Relaxed structures: Mn2CoAl

In Mn2CoAl, one Co atom in 8 was replaced by Ga, Ge or Pd. All runs used one cell of 32 atoms, in which the atoms and the lattice relaxed.

Ga substituting for Co in Mn2CoAl (F-43m), 1 in 8, spin-polarized, relaxed in r2SCAN (doubtful: the run may have ended in a false, metastable or unconverged electronic or spin state):
{"group": "F-43m", "cell": {"a": 11.969}, "sites": [["Al", "16e", 0.1193, 0.1193, 0.8807], ["Al", "16e", 0.1257, 0.1257, 0.3743], ["Co", "4c", 0.25, 0.25, 0.25], ["Co", "24f", 0, 0, 0.2498], ["Ga", "4d", 0.25, 0.25, 0.75], ["Mn", "4a", 0, 0, 0], ["Mn", "4b", 0, 0, 0.5], ["Mn", "16e", 0.1208, 0.1208, 0.6208], ["Mn", "16e", 0.1259, 0.1259, 0.1259], ["Mn", "24g", 0.0003, 0.25, 0.75]]}

Ga substituting for Co in Mn2CoAl (F-43m), 1 in 8, spin-polarized, relaxed in PBEsol (doubtful):
{"group": "F-43m", "cell": {"a": 11.342}, "sites": [["Al", "16e", 0.1206, 0.1206, 0.8794], ["Al", "16e", 0.1253, 0.1253, 0.3747], ["Co", "4c", 0.25, 0.25, 0.25], ["Co", "24f", 0, 0, 0.2505], ["Ga", "4d", 0.25, 0.25, 0.75], ["Mn", "4a", 0, 0, 0], ["Mn", "4b", 0, 0, 0.5], ["Mn", "16e", 0.124, 0.124, 0.624], ["Mn", "16e", 0.1254, 0.1254, 0.1254], ["Mn", "24g", 0.001, 0.25, 0.75]]}

Ga substituting for Co in Mn2CoAl (F-43m), 1 in 8, spin-polarized, relaxed in r2SCAN+rVV10 (doubtful: the run may have ended in a false, metastable or unconverged electronic or spin state):
{"group": "F-43m", "cell": {"a": 11.936}, "sites": [["Al", "16e", 0.1194, 0.1194, 0.8806], ["Al", "16e", 0.1257, 0.1257, 0.3743], ["Co", "4c", 0.25, 0.25, 0.25], ["Co", "24f", 0, 0, 0.2498], ["Ga", "4d", 0.25, 0.25, 0.75], ["Mn", "4a", 0, 0, 0], ["Mn", "4b", 0, 0, 0.5], ["Mn", "16e", 0.1208, 0.1208, 0.6208], ["Mn", "16e", 0.1259, 0.1259, 0.1259], ["Mn", "24g", 0.0002, 0.25, 0.75]]}

Ge substituting for Co in Mn2CoAl (F-43m), 1 in 8, spin-polarized, relaxed in r2SCAN (doubtful: the run may have ended in a false, metastable or unconverged electronic or spin state):
{"group": "F-43m", "cell": {"a": 11.996}, "sites": [["Al", "16e", 0.1188, 0.1188, 0.8812], ["Al", "16e", 0.1255, 0.1255, 0.3745], ["Co", "4c", 0.25, 0.25, 0.25], ["Co", "24f", 0, 0, 0.2495], ["Ge", "4d", 0.25, 0.25, 0.75], ["Mn", "4a", 0, 0, 0], ["Mn", "4b", 0, 0, 0.5], ["Mn", "16e", 0.1208, 0.1208, 0.6208], ["Mn", "16e", 0.1257, 0.1257, 0.1257], ["Mn", "24g", 0.0012, 0.25, 0.25]]}

Ge substituting for Co in Mn2CoAl (F-43m), 1 in 8, spin-polarized, relaxed in PBEsol (doubtful):
{"group": "F-43m", "cell": {"a": 11.339}, "sites": [["Al", "16e", 0.1195, 0.1195, 0.8805], ["Al", "16e", 0.1253, 0.1253, 0.3747], ["Co", "4c", 0.25, 0.25, 0.25], ["Co", "24f", 0, 0, 0.2507], ["Ge", "4d", 0.25, 0.25, 0.75], ["Mn", "4a", 0, 0, 0], ["Mn", "4b", 0, 0, 0.5], ["Mn", "16e", 0.124, 0.124, 0.624], ["Mn", "16e", 0.1257, 0.1257, 0.1257], ["Mn", "24g", 0.0014, 0.25, 0.75]]}

Ge substituting for Co in Mn2CoAl (F-43m), 1 in 8, spin-polarized, relaxed in r2SCAN+rVV10 (doubtful: the run may have ended in a false, metastable or unconverged electronic or spin state):
{"group": "F-43m", "cell": {"a": 11.962}, "sites": [["Al", "16e", 0.1189, 0.1189, 0.8811], ["Al", "16e", 0.1253, 0.1253, 0.3747], ["Co", "4c", 0.25, 0.25, 0.25], ["Co", "24f", 0, 0, 0.2495], ["Ge", "4d", 0.25, 0.25, 0.75], ["Mn", "4a", 0, 0, 0], ["Mn", "4b", 0, 0, 0.5], ["Mn", "16e", 0.1209, 0.1209, 0.6209], ["Mn", "16e", 0.1255, 0.1255, 0.1255], ["Mn", "24g", 0.0014, 0.25, 0.25]]}

Pd substituting for Co in Mn2CoAl (F-43m), 1 in 8, spin-polarized, relaxed in r2SCAN (doubtful: the run may have ended in a false, metastable or unconverged electronic or spin state):
{"group": "F-43m", "cell": {"a": 11.9}, "sites": [["Al", "16e", 0.1222, 0.1222, 0.8778], ["Al", "16e", 0.1254, 0.1254, 0.3746], ["Co", "4c", 0.25, 0.25, 0.25], ["Co", "24f", 0, 0, 0.2502], ["Mn", "4a", 0, 0, 0], ["Mn", "4b", 0, 0, 0.5], ["Mn", "16e", 0.1217, 0.1217, 0.6217], ["Mn", "16e", 0.1253, 0.1253, 0.1253], ["Mn", "24g", 0, 0.25, 0.25], ["Pd", "4d", 0.25, 0.25, 0.75]]}

Pd substituting for Co in Mn2CoAl (F-43m), 1 in 8, spin-polarized, relaxed in PBEsol (doubtful):
{"group": "F-43m", "cell": {"a": 11.356}, "sites": [["Al", "16e", 0.1223, 0.1223, 0.8777], ["Al", "16e", 0.1255, 0.1255, 0.3745], ["Co", "4c", 0.25, 0.25, 0.25], ["Co", "24f", 0, 0, 0.2501], ["Mn", "4a", 0, 0, 0], ["Mn", "4b", 0, 0, 0.5], ["Mn", "16e", 0.1208, 0.1208, 0.6208], ["Mn", "16e", 0.1251, 0.1251, 0.1251], ["Mn", "24g", 0.0005, 0.25, 0.25], ["Pd", "4d", 0.25, 0.25, 0.75]]}

Pd substituting for Co in Mn2CoAl (F-43m), 1 in 8, spin-polarized, relaxed in r2SCAN+rVV10 (doubtful: the run may have ended in a false, metastable or unconverged electronic or spin state):
{"group": "F-43m", "cell": {"a": 11.866}, "sites": [["Al", "16e", 0.1222, 0.1222, 0.8778], ["Al", "16e", 0.1254, 0.1254, 0.3746], ["Co", "4c", 0.25, 0.25, 0.25], ["Co", "24f", 0, 0, 0.2502], ["Mn", "4a", 0, 0, 0], ["Mn", "4b", 0, 0, 0.5], ["Mn", "16e", 0.1217, 0.1217, 0.6217], ["Mn", "16e", 0.1253, 0.1253, 0.1253], ["Mn", "24g", 0, 0.25, 0.75], ["Pd", "4d", 0.25, 0.25, 0.75]]}
